Relaxed structures: TiGaCl6

Sheets with different numbers of (0001) layers were taken from layered TiGaCl6, stacked as in the bulk. Each sheet stands free in vacuum, and its atoms and in-plane lattice relaxed.

A sheet of TiGaCl6 (R3), 1 layer, spin-polarized, relaxed in rVV10:
8
Lattice="6.221 0 0 -3.1105 5.3876 0 0 0 15.7427" pbc="T T F"
Cl -1.098 1.937 6.494
Cl 1.982 3.469 6.494
Cl -0.884 5.37 6.494
Ga 3.111 1.796 7.871
Ti 0 3.592 7.871
Cl 1.098 1.937 9.249
Cl -1.982 3.469 9.249
Cl 0.884 5.37 9.249

A sheet of TiGaCl6 (R3), 2 layers, spin-polarized, relaxed in rVV10:
16
Lattice="6.2147 0 0 -3.1073 5.3821 0 0 0 21.4673" pbc="T T F"
Cl -1.093 1.933 6.483
Cl 1.98 3.469 6.483
Cl -0.887 5.362 6.483
Ga 3.107 1.794 7.853
Ti 0 3.588 7.867
Cl 1.092 1.922 9.232
Cl -1.989 3.476 9.232
Cl 0.897 5.367 9.232
Cl -0.898 1.773 12.235
Cl 2.021 3.718 12.235
Cl -1.123 5.273 12.235
Ti 0 0 13.603
Ga 0 3.588 13.612
Cl 0.887 1.775 14.984
Cl -2.014 3.726 14.984
Cl 1.126 5.263 14.984
